Relaxed structures: PdAu5Cu4

In PdAu5Cu4, every Cu atom was replaced by Ni, Zn or Ag. Each began in the structure of PdAu5Cu4, and the atoms and the lattice relaxed within its symmetry.

PdAu5Cu4 (Cmmm), relaxed in PBEsol (our DFT code):
{"group": "Cmmm", "cell": {"a": 3.982, "b": 18.359, "c": 3.971}, "sites": [["Au", "2c", 0, 0.5, 0.5], ["Au", "4i", 0, 0.1905, 0], ["Au", "4j", 0, 0.3087, 0.5], ["Cu", "4i", 0, 0.4057, 0], ["Cu", "4j", 0, 0.0943, 0.5], ["Pd", "2a", 0, 0, 0]]}

PdAu5Cu4 (Cmmm), relaxed in vdW-DF3-opt2 (Quantum ESPRESSO):
{"group": "Cmmm", "cell": {"a": 4.017, "b": 18.446, "c": 4.007}, "sites": [["Au", "2c", 0, 0.5, 0.5], ["Au", "4i", 0, 0.1903, 0], ["Au", "4j", 0, 0.3088, 0.5], ["Cu", "4i", 0, 0.4058, 0], ["Cu", "4j", 0, 0.0942, 0.5], ["Pd", "2a", 0, 0, 0]]}

PdAu5Cu4 (Cmmm), relaxed in r2SCAN+rVV10 (our DFT code):
{"group": "Cmmm", "cell": {"a": 3.995, "b": 18.377, "c": 3.987}, "sites": [["Au", "2c", 0, 0.5, 0.5], ["Au", "4i", 0, 0.1898, 0], ["Au", "4j", 0, 0.3092, 0.5], ["Cu", "4i", 0, 0.406, 0], ["Cu", "4j", 0, 0.094, 0.5], ["Pd", "2a", 0, 0, 0]]}

PdAu5Cu4 (Cmmm), relaxed in HSE06 (our DFT code):
{"group": "Cmmm", "cell": {"a": 4.024, "b": 18.657, "c": 4.017}, "sites": [["Au", "2c", 0, 0.5, 0.5], ["Au", "4i", 0, 0.1911, 0], ["Au", "4j", 0, 0.3084, 0.5], ["Cu", "4i", 0, 0.4056, 0], ["Cu", "4j", 0, 0.0943, 0.5], ["Pd", "2a", 0, 0, 0]]}

PdAu5Cu4 (Cmmm), relaxed in HSEsol (our DFT code):
{"group": "Cmmm", "cell": {"a": 3.978, "b": 18.402, "c": 3.971}, "sites": [["Au", "2c", 0, 0.5, 0.5], ["Au", "4i", 0, 0.191, 0], ["Au", "4j", 0, 0.3085, 0.5], ["Cu", "4i", 0, 0.4057, 0], ["Cu", "4j", 0, 0.0943, 0.5], ["Pd", "2a", 0, 0, 0]]}

PdAu5Cu4 (Cmmm), relaxed in WC (SIESTA):
{"group": "Cmmm", "cell": {"a": 4.06, "b": 17.765, "c": 4.058}, "sites": [["Au", "2c", 0, 0.5, 0.5], ["Au", "4i", 0, 0.1908, 0], ["Au", "4j", 0, 0.3089, 0.5], ["Cu", "4i", 0, 0.4061, 0], ["Cu", "4j", 0, 0.0939, 0.5], ["Pd", "2a", 0, 0, 0]]}

PdAu5Ni4 (Cmmm), spin-polarized, relaxed in PBEsol (our DFT code) (doubtful: two programs disagree under PBEsol):
{"group": "Cmmm", "cell": {"a": 3.932, "b": 18.281, "c": 3.933}, "sites": [["Au", "2c", 0, 0.5, 0.5], ["Au", "4i", 0, 0.1901, 0], ["Au", "4j", 0, 0.3092, 0.5], ["Ni", "4i", 0, 0.4067, 0], ["Ni", "4j", 0, 0.0935, 0.5], ["Pd", "2a", 0, 0, 0]]}

PdAu5Ni4 (Cmmm), spin-polarized, relaxed in r2SCAN+rVV10 (our DFT code):
{"group": "Cmmm", "cell": {"a": 3.943, "b": 18.379, "c": 3.945}, "sites": [["Au", "2c", 0, 0.5, 0.5], ["Au", "4i", 0, 0.1895, 0], ["Au", "4j", 0, 0.3096, 0.5], ["Ni", "4i", 0, 0.4069, 0], ["Ni", "4j", 0, 0.0933, 0.5], ["Pd", "2a", 0, 0, 0]]}

PdAu5Ni4 (Cmmm), spin-polarized, relaxed in HSE06 (our DFT code) (doubtful):
{"group": "Cmmm", "cell": {"a": 3.985, "b": 19.082, "c": 3.991}, "sites": [["Au", "2c", 0, 0.5, 0.5], ["Au", "4i", 0, 0.1927, 0], ["Au", "4j", 0, 0.3094, 0.5], ["Ni", "4i", 0, 0.4057, 0], ["Ni", "4j", 0, 0.0945, 0.5], ["Pd", "2a", 0, 0, 0]]}

PdAu5Ni4 (Cmmm), spin-polarized, relaxed in HSEsol (our DFT code) (doubtful):
{"group": "Cmmm", "cell": {"a": 3.938, "b": 18.818, "c": 3.942}, "sites": [["Au", "2c", 0, 0.5, 0.5], ["Au", "4i", 0, 0.1925, 0], ["Au", "4j", 0, 0.3093, 0.5], ["Ni", "4i", 0, 0.4058, 0], ["Ni", "4j", 0, 0.0945, 0.5], ["Pd", "2a", 0, 0, 0]]}

PdAu5Zn4 (Cmmm), relaxed in PBEsol (our DFT code):
{"group": "Cmmm", "cell": {"a": 4.203, "b": 17.3, "c": 4.211}, "sites": [["Au", "2c", 0, 0.5, 0.5], ["Au", "4i", 0, 0.1893, 0], ["Au", "4j", 0, 0.3073, 0.5], ["Pd", "2a", 0, 0, 0], ["Zn", "4i", 0, 0.4049, 0], ["Zn", "4j", 0, 0.0949, 0.5]]}

PdAu5Zn4 (Cmmm), relaxed in r2SCAN+rVV10 (our DFT code):
{"group": "Cmmm", "cell": {"a": 4.216, "b": 17.31, "c": 4.222}, "sites": [["Au", "2c", 0, 0.5, 0.5], ["Au", "4i", 0, 0.1885, 0], ["Au", "4j", 0, 0.3077, 0.5], ["Pd", "2a", 0, 0, 0], ["Zn", "4i", 0, 0.4052, 0], ["Zn", "4j", 0, 0.0946, 0.5]]}

PdAu5Zn4 (Cmmm), relaxed in HSE06 (our DFT code):
{"group": "Cmmm", "cell": {"a": 4.257, "b": 17.462, "c": 4.267}, "sites": [["Au", "2c", 0, 0.5, 0.5], ["Au", "4i", 0, 0.1897, 0], ["Au", "4j", 0, 0.307, 0.5], ["Pd", "2a", 0, 0, 0], ["Zn", "4i", 0, 0.4051, 0], ["Zn", "4j", 0, 0.0947, 0.5]]}

PdAu5Zn4 (Cmmm), relaxed in HSEsol (our DFT code):
{"group": "Cmmm", "cell": {"a": 4.205, "b": 17.272, "c": 4.215}, "sites": [["Au", "2c", 0, 0.5, 0.5], ["Au", "4i", 0, 0.1898, 0], ["Au", "4j", 0, 0.3071, 0.5], ["Pd", "2a", 0, 0, 0], ["Zn", "4i", 0, 0.4051, 0], ["Zn", "4j", 0, 0.0947, 0.5]]}

PdAu5Ag4 (Cmmm), relaxed in PBEsol (our DFT code) (doubtful: two programs disagree under PBEsol):
{"group": "Cmmm", "cell": {"a": 4.038, "b": 20.289, "c": 4.04}, "sites": [["Ag", "4i", 0, 0.4022, 0], ["Ag", "4j", 0, 0.0977, 0.5], ["Au", "2c", 0, 0.5, 0.5], ["Au", "4i", 0, 0.1983, 0], ["Au", "4j", 0, 0.3014, 0.5], ["Pd", "2a", 0, 0, 0]]}

PdAu5Ag4 (Cmmm), relaxed in vdW-DF3-opt2 (Quantum ESPRESSO):
{"group": "Cmmm", "cell": {"a": 4.079, "b": 20.451, "c": 4.082}, "sites": [["Ag", "4i", 0, 0.4021, 0], ["Ag", "4j", 0, 0.0978, 0.5], ["Au", "2c", 0, 0.5, 0.5], ["Au", "4i", 0, 0.1983, 0], ["Au", "4j", 0, 0.3014, 0.5], ["Pd", "2a", 0, 0, 0]]}

PdAu5Ag4 (Cmmm), relaxed in r2SCAN+rVV10 (our DFT code):
{"group": "Cmmm", "cell": {"a": 4.052, "b": 20.42, "c": 4.057}, "sites": [["Ag", "4i", 0, 0.4023, 0], ["Ag", "4j", 0, 0.0977, 0.5], ["Au", "2c", 0, 0.5, 0.5], ["Au", "4i", 0, 0.1982, 0], ["Au", "4j", 0, 0.3015, 0.5], ["Pd", "2a", 0, 0, 0]]}

PdAu5Ag4 (Cmmm), relaxed in HSE06 (our DFT code):
{"group": "Cmmm", "cell": {"a": 4.1, "b": 20.51, "c": 4.104}, "sites": [["Ag", "4i", 0, 0.402, 0], ["Ag", "4j", 0, 0.098, 0.5], ["Au", "2c", 0, 0.5, 0.5], ["Au", "4i", 0, 0.1988, 0], ["Au", "4j", 0, 0.301, 0.5], ["Pd", "2a", 0, 0, 0]]}

PdAu5Ag4 (Cmmm), relaxed in HSEsol (our DFT code):
{"group": "Cmmm", "cell": {"a": 4.045, "b": 20.256, "c": 4.047}, "sites": [["Ag", "4i", 0, 0.4021, 0], ["Ag", "4j", 0, 0.0978, 0.5], ["Au", "2c", 0, 0.5, 0.5], ["Au", "4i", 0, 0.1986, 0], ["Au", "4j", 0, 0.3012, 0.5], ["Pd", "2a", 0, 0, 0]]}

PdAu5Ag4 (Cmmm), relaxed in WC (SIESTA):
{"group": "Cmmm", "cell": {"a": 4.063, "b": 20.209, "c": 4.063}, "sites": [["Ag", "4i", 0, 0.4021, 0], ["Ag", "4j", 0, 0.0979, 0.5], ["Au", "2c", 0, 0.5, 0.5], ["Au", "4i", 0, 0.1985, 0], ["Au", "4j", 0, 0.3013, 0.5], ["Pd", "2a", 0, 0, 0]]}

PdAu5Zn4 (Cmmm), held on the lattice of PdAu5Cu4, relaxed in r2SCAN (our DFT code):
{"group": "Cmmm", "cell": {"a": 4.009, "b": 18.534, "c": 4.003}, "sites": [["Au", "2c", 0, 0.5, 0.5], ["Au", "4i", 0, 0.1895, 0], ["Au", "4j", 0, 0.3074, 0.5], ["Pd", "2a", 0, 0, 0], ["Zn", "4i", 0, 0.405, 0], ["Zn", "4j", 0, 0.0949, 0.5]]}

PdAu5Zn4 (Cmmm), held on the lattice of PdAu5Cu4, relaxed in PBEsol (our DFT code):
{"group": "Cmmm", "cell": {"a": 3.982, "b": 18.359, "c": 3.971}, "sites": [["Au", "2c", 0, 0.5, 0.5], ["Au", "4i", 0, 0.1906, 0], ["Au", "4j", 0, 0.307, 0.5], ["Pd", "2a", 0, 0, 0], ["Zn", "4i", 0, 0.4047, 0], ["Zn", "4j", 0, 0.0952, 0.5]]}

PdAu5Zn4 (Cmmm), held on the lattice of PdAu5Cu4, relaxed in r2SCAN+rVV10 (our DFT code):
{"group": "Cmmm", "cell": {"a": 3.995, "b": 18.377, "c": 3.987}, "sites": [["Au", "2c", 0, 0.5, 0.5], ["Au", "4i", 0, 0.1899, 0], ["Au", "4j", 0, 0.3074, 0.5], ["Pd", "2a", 0, 0, 0], ["Zn", "4i", 0, 0.4049, 0], ["Zn", "4j", 0, 0.095, 0.5]]}

PdAu5Zn4 (Cmmm), held on the lattice of PdAu5Cu4, relaxed in HSE06 (our DFT code):
{"group": "Cmmm", "cell": {"a": 4.023, "b": 18.66, "c": 4.016}, "sites": [["Au", "2c", 0, 0.5, 0.5], ["Au", "4i", 0, 0.1908, 0], ["Au", "4j", 0, 0.3067, 0.5], ["Pd", "2a", 0, 0, 0], ["Zn", "4i", 0, 0.4047, 0], ["Zn", "4j", 0, 0.0952, 0.5]]}

PdAu5Zn4 (Cmmm), held on the lattice of PdAu5Cu4, relaxed in HSEsol (our DFT code):
{"group": "Cmmm", "cell": {"a": 3.978, "b": 18.4, "c": 3.972}, "sites": [["Au", "2c", 0, 0.5, 0.5], ["Au", "4i", 0, 0.1909, 0], ["Au", "4j", 0, 0.3068, 0.5], ["Pd", "2a", 0, 0, 0], ["Zn", "4i", 0, 0.4047, 0], ["Zn", "4j", 0, 0.0952, 0.5]]}
